Relaxed structures: CaZrNb2O8

In CaZrNb2O8, every Zr atom was replaced by Ti, Sn or Hf. Each began in the structure of CaZrNb2O8, and the atoms and the lattice relaxed within its symmetry.

CaZrNb2O8 (I-4m2), relaxed in AM05 (Quantum ESPRESSO):
{"group": "I-4m2", "cell": {"a": 7.153, "c": 6.475}, "sites": [["Ca", "2a", 0, 0, 0], ["Nb", "2b", 0, 0, 0.5], ["Nb", "2c", 0, 0.5, 0.25], ["O", "8i", 0, 0.2068, 0.67], ["O", "8i", 0, 0.3164, 0.0504], ["Zr", "2d", 0, 0.5, 0.75]]}

CaZrNb2O8 (I-4m2), relaxed in rSCAN (VASP):
{"group": "I-4m2", "cell": {"a": 7.135, "c": 6.498}, "sites": [["Ca", "2a", 0, 0, 0], ["Nb", "2b", 0, 0, 0.5], ["Nb", "2c", 0, 0.5, 0.25], ["O", "8i", 0, 0.2064, 0.6703], ["O", "8i", 0, 0.3165, 0.0511], ["Zr", "2d", 0, 0.5, 0.75]]}

CaTiNb2O8 (I-4m2), unstable to distortion according to a learned potential, relaxed in PBEsol (VASP):
{"group": "I-4m2", "cell": {"a": 6.976, "c": 6.363}, "sites": [["Ca", "2a", 0, 0, 0], ["Nb", "2b", 0, 0, 0.5], ["Nb", "2c", 0, 0.5, 0.25], ["O", "8i", 0, 0.2161, 0.6682], ["O", "8i", 0, 0.3156, 0.0443], ["Ti", "2d", 0, 0.5, 0.75]]}

CaTiNb2O8 (I-4m2), unstable to distortion according to a learned potential, relaxed in r2SCAN (VASP):
{"group": "I-4m2", "cell": {"a": 6.996, "c": 6.403}, "sites": [["Ca", "2a", 0, 0, 0], ["Nb", "2b", 0, 0, 0.5], ["Nb", "2c", 0, 0.5, 0.25], ["O", "8i", 0, 0.2152, 0.6683], ["O", "8i", 0, 0.3162, 0.0454], ["Ti", "2d", 0, 0.5, 0.75]]}

CaSnNb2O8 (I-4m2), unstable to distortion according to a learned potential, relaxed in PBEsol (VASP):
{"group": "I-4m2", "cell": {"a": 7.073, "c": 6.522}, "sites": [["Ca", "2a", 0, 0, 0], ["Nb", "2b", 0, 0, 0.5], ["Nb", "2c", 0, 0.5, 0.25], ["O", "8i", 0, 0.2084, 0.6706], ["O", "8i", 0, 0.3119, 0.0553], ["Sn", "2d", 0, 0.5, 0.75]]}

CaSnNb2O8 (I-4m2), unstable to distortion according to a learned potential, relaxed in r2SCAN (VASP):
{"group": "I-4m2", "cell": {"a": 7.075, "c": 6.552}, "sites": [["Ca", "2a", 0, 0, 0], ["Nb", "2b", 0, 0, 0.5], ["Nb", "2c", 0, 0.5, 0.25], ["O", "8i", 0, 0.209, 0.6699], ["O", "8i", 0, 0.3129, 0.055], ["Sn", "2d", 0, 0.5, 0.75]]}

CaHfNb2O8 (I-4m2), unstable to distortion according to a learned potential, relaxed in PBEsol (VASP):
{"group": "I-4m2", "cell": {"a": 7.1, "c": 6.442}, "sites": [["Ca", "2a", 0, 0, 0], ["Hf", "2d", 0, 0.5, 0.75], ["Nb", "2b", 0, 0, 0.5], ["Nb", "2c", 0, 0.5, 0.25], ["O", "8i", 0, 0.2087, 0.6699], ["O", "8i", 0, 0.3165, 0.0482]]}

CaHfNb2O8 (I-4m2), unstable to distortion according to a learned potential, relaxed in r2SCAN (VASP):
{"group": "I-4m2", "cell": {"a": 7.113, "c": 6.481}, "sites": [["Ca", "2a", 0, 0, 0], ["Hf", "2d", 0, 0.5, 0.75], ["Nb", "2b", 0, 0, 0.5], ["Nb", "2c", 0, 0.5, 0.25], ["O", "8i", 0, 0.2084, 0.6695], ["O", "8i", 0, 0.317, 0.049]]}

CaHfNb2O8 (I-4m2), unstable to distortion according to a learned potential, relaxed in AM05 (Quantum ESPRESSO):
{"group": "I-4m2", "cell": {"a": 7.132, "c": 6.461}, "sites": [["Ca", "2a", 0, 0, 0], ["Hf", "2d", 0, 0.5, 0.75], ["Nb", "2b", 0, 0, 0.5], ["Nb", "2c", 0, 0.5, 0.25], ["O", "8i", 0, 0.2079, 0.6697], ["O", "8i", 0, 0.3167, 0.0491]]}

CaHfNb2O8 (I-4m2), unstable to distortion according to a learned potential, relaxed in rSCAN (VASP):
{"group": "I-4m2", "cell": {"a": 7.099, "c": 6.47}, "sites": [["Ca", "2a", 0, 0, 0], ["Hf", "2d", 0, 0.5, 0.75], ["Nb", "2b", 0, 0, 0.5], ["Nb", "2c", 0, 0.5, 0.25], ["O", "8i", 0, 0.2084, 0.6698], ["O", "8i", 0, 0.3169, 0.0489]]}

CaTiNb2O8 (I-4m2), held on the lattice of CaZrNb2O8, relaxed in HSE06 (VASP):
{"group": "I-4m2", "cell": {"a": 7.141, "c": 6.486}, "sites": [["Ca", "2a", 0, 0, 0], ["Nb", "2b", 0, 0, 0.5], ["Nb", "2c", 0, 0.5, 0.25], ["O", "8i", 0, 0.2125, 0.665], ["O", "8i", 0, 0.32, 0.047], ["Ti", "2d", 0, 0.5, 0.75]]}

CaTiNb2O8 (I-4m2), held on the lattice of CaZrNb2O8, relaxed in PBEsol (VASP):
{"group": "I-4m2", "cell": {"a": 7.131, "c": 6.465}, "sites": [["Ca", "2a", 0, 0, 0], ["Nb", "2b", 0, 0, 0.5], ["Nb", "2c", 0, 0.5, 0.25], ["O", "8i", 0, 0.2139, 0.6661], ["O", "8i", 0, 0.3182, 0.046], ["Ti", "2d", 0, 0.5, 0.75]]}

CaTiNb2O8 (I-4m2), held on the lattice of CaZrNb2O8, relaxed in r2SCAN (VASP):
{"group": "I-4m2", "cell": {"a": 7.151, "c": 6.508}, "sites": [["Ca", "2a", 0, 0, 0], ["Nb", "2b", 0, 0, 0.5], ["Nb", "2c", 0, 0.5, 0.25], ["O", "8i", 0, 0.213, 0.6662], ["O", "8i", 0, 0.3187, 0.0471], ["Ti", "2d", 0, 0.5, 0.75]]}
